Trigonal Mg2CdZn5S8 from first principles

The starting structure is that of ZnS (R3m), with 1/8 of the Zn replaced by Cd and 1/4 of the Zn replaced by Mg in one ordered arrangement.

Method
VASP relaxed the cell in PBE, with PBE PAW potentials (Mg, S, Zn, Cd), a 450 eV cutoff, Gaussian smearing of 0.02 eV. That geometry also served for LAK (VASP). A copy was also relaxed with the machine-learned potential PET-OMat-S.

Computing times, on virtual CPUs of a shared server
Method | k-points | One run
PBE (VASP) | 7×7×7 | 2.5 min on 8 CPUs
LAK (VASP) | 7×7×7 | 18 min on 16 CPUs
PET-OMat-S | n/a | under 1 s on 1 CPU
One run is the wall time to compute the 16-atom cell from scratch, at fixed geometry with those k-points, plus any analysis of its bands, orbitals and charges, which differs between methods.

The formation energy's elemental references include the S8 molecule.

Properties
Property | PBE | PET-OMat-S | LAK
Band gap (eV) | 1.71 | n/a | 2.64
Formation energy (eV/atom) | −0.919 | −0.931 | n/a
Volume per atom (Å³) | 21.59 | 21.62 | n/a
Bulk modulus (GPa) | n/a | 62 | n/a
Harmonic-mean electron mass (m_e) | 0.182 | n/a | 0.237

In PBE the gap is direct; the valence edge is mainly S p; the conduction edge is mainly S s and Zn s.

Stability
At 0 K, PET-OMat-S finds no imaginary vibration in a supercell of 64 atoms.

Structure
The crystal is trigonal (R3m). Its primitive cell in extended XYZ format, in Å:
16
Lattice="-3.9318 0 0 1.9659 -3.4051 0 1.9659 1.135 25.8019" pbc="T T T"
Mg 0 -2.27 25.649
Mg 0 0 16.105
S 0 -2.27 0.705
S 1.966 -1.135 16.96
S 0 -2.27 7.412
S 0 -2.27 23.181
S 0 0 13.635
S 0 0 4.314
S 0 0 20.066
S -1.966 -1.135 10.519
Zn 0 -2.27 9.773
Zn 1.966 -1.135 19.316
Zn 0 0 22.423
Zn -1.966 -1.135 12.877
Zn 0 0 6.668
Cd 0 -2.27 3.254